Relaxed structures: ReRuB4

One point defect at a time was put into ReRuB4: B vacancy (site 1 of 2); B vacancy (site 2 of 2); C interstitial. The perfect cell has 24 atoms. Its lattice was held, and the atoms relaxed.

ReRuB4 (P-6m2), relaxed in r2SCAN (VASP):
{"group": "P-6m2", "cell": {"a": 2.909, "c": 7.358}, "sites": [["B", "2h", "1/3", "2/3", 0.2988], ["B", "2i", "2/3", "1/3", 0.199], ["Re", "1f", "2/3", "1/3", 0.5], ["Ru", "1c", "1/3", "2/3", 0]]}

ReRuB4 (P-6m2), relaxed in PBEsol (VASP):
{"group": "P-6m2", "cell": {"a": 2.895, "c": 7.346}, "sites": [["B", "2h", "1/3", "2/3", 0.2987], ["B", "2i", "2/3", "1/3", 0.1983], ["Re", "1f", "2/3", "1/3", 0.5], ["Ru", "1c", "1/3", "2/3", 0]]}

A neutral B vacancy (site 1 of 2) in ReRuB4 (P-6m2), 24-atom cell, relaxed in r2SCAN (VASP):
{"group": "P3m1", "cell": {"a": 5.817, "c": 7.358}, "sites": [["B", "1b", "1/3", "2/3", 0.8057], ["B", "1c", "2/3", "1/3", 0.2986], ["B", "1c", "2/3", "1/3", 0.7046], ["B", "3d", 0.1684, 0.3367, 0.7011], ["B", "3d", 0.171, 0.3421, 0.2961], ["B", "3d", 0.3308, 0.1654, 0.2], ["B", "3d", 0.3311, 0.1656, 0.8014], ["Re", "1b", "1/3", "2/3", 0.5025], ["Re", "3d", 0.3325, 0.1663, 0.4999], ["Ru", "1c", "2/3", "1/3", 0.0019], ["Ru", "3d", 0.1656, 0.3311, 0.9977]]}

A neutral B vacancy (site 1 of 2) in ReRuB4 (P-6m2), 24-atom cell, relaxed in PBEsol (VASP):
{"group": "P3m1", "cell": {"a": 5.789, "c": 7.346}, "sites": [["B", "1a", 0, 0, 0.8061], ["B", "1b", "1/3", "2/3", 0.2983], ["B", "1b", "1/3", "2/3", 0.7043], ["B", "3d", 0.3221, 0.1611, 0.2955], ["B", "3d", 0.3302, 0.1651, 0.7013], ["B", "3d", 0.5012, 0.0024, 0.8021], ["B", "3d", 0.5014, 0.0029, 0.1993], ["Re", "1a", 0, 0, 0.5032], ["Re", "3d", 0.5004, 0.0008, 0.4997], ["Ru", "1b", "1/3", "2/3", 0.0016], ["Ru", "3d", 0.3347, 0.1674, 0.9981]]}

A neutral B vacancy (site 2 of 2) in ReRuB4 (P-6m2), 24-atom cell, relaxed in r2SCAN (VASP):
{"group": "P3m1", "cell": {"a": 5.817, "c": 7.358}, "sites": [["B", "1a", 0, 0, 0.3024], ["B", "1c", "2/3", "1/3", 0.1979], ["B", "1c", "2/3", "1/3", 0.8027], ["B", "3d", 0.0009, 0.5004, 0.703], ["B", "3d", 0.0034, 0.5017, 0.2976], ["B", "3d", 0.1631, 0.3262, 0.8032], ["B", "3d", 0.1643, 0.3287, 0.1981], ["Re", "1c", "2/3", "1/3", 0.5015], ["Re", "3d", 0.1679, 0.3357, 0.4966], ["Ru", "1a", 0, 0, 0.9991], ["Ru", "3d", 0.0023, 0.5011, 0.9999]]}

A neutral B vacancy (site 2 of 2) in ReRuB4 (P-6m2), 24-atom cell, relaxed in PBEsol (VASP):
{"group": "P3m1", "cell": {"a": 5.789, "c": 7.346}, "sites": [["B", "1a", 0, 0, 0.3023], ["B", "1c", "2/3", "1/3", 0.1971], ["B", "1c", "2/3", "1/3", 0.8033], ["B", "3d", 0.0013, 0.5006, 0.7031], ["B", "3d", 0.0033, 0.5017, 0.2976], ["B", "3d", 0.1619, 0.3237, 0.8031], ["B", "3d", 0.1644, 0.3289, 0.1977], ["Re", "1c", "2/3", "1/3", 0.5014], ["Re", "3d", 0.1676, 0.3352, 0.497], ["Ru", "1a", 0, 0, 0.9996], ["Ru", "3d", 0.0024, 0.5012, 0.9999]]}

A neutral C interstitial in ReRuB4 (P-6m2), 24-atom cell, relaxed in r2SCAN (VASP):
{"group": "P3m1", "cell": {"a": 5.817, "c": 7.358}, "sites": [["B", "1a", 0, 0, 0.3077], ["B", "1a", 0, 0, 0.7069], ["B", "1c", "2/3", "1/3", 0.0847], ["B", "1c", "2/3", "1/3", 0.829], ["B", "3d", 0.1657, 0.3314, 0.8032], ["B", "3d", 0.1668, 0.3336, 0.2112], ["B", "3d", 0.5002, 0.0004, 0.7101], ["B", "3d", 0.5015, 0.003, 0.3034], ["C", "1c", "2/3", "1/3", 0.2779], ["Re", "1c", "2/3", "1/3", 0.5359], ["Re", "3d", 0.1663, 0.3326, 0.5092], ["Ru", "1a", 0, 0, 0.0071], ["Ru", "3d", 0.0331, 0.5166, 0.9962]]}

A neutral C interstitial in ReRuB4 (P-6m2), 24-atom cell, relaxed in PBEsol (VASP):
{"group": "P3m1", "cell": {"a": 5.789, "c": 7.346}, "sites": [["B", "1a", 0, 0, 0.3073], ["B", "1a", 0, 0, 0.7067], ["B", "1c", "2/3", "1/3", 0.0858], ["B", "1c", "2/3", "1/3", 0.8293], ["B", "3d", 0.0003, 0.5001, 0.7105], ["B", "3d", 0.1654, 0.3309, 0.8035], ["B", "3d", 0.1668, 0.3336, 0.2102], ["B", "3d", 0.5017, 0.0035, 0.3032], ["C", "1c", "2/3", "1/3", 0.2789], ["Re", "1c", "2/3", "1/3", 0.5363], ["Re", "3d", 0.1665, 0.333, 0.5088], ["Ru", "1a", 0, 0, 0.0069], ["Ru", "3d", 0.0333, 0.5166, 0.9965]]}
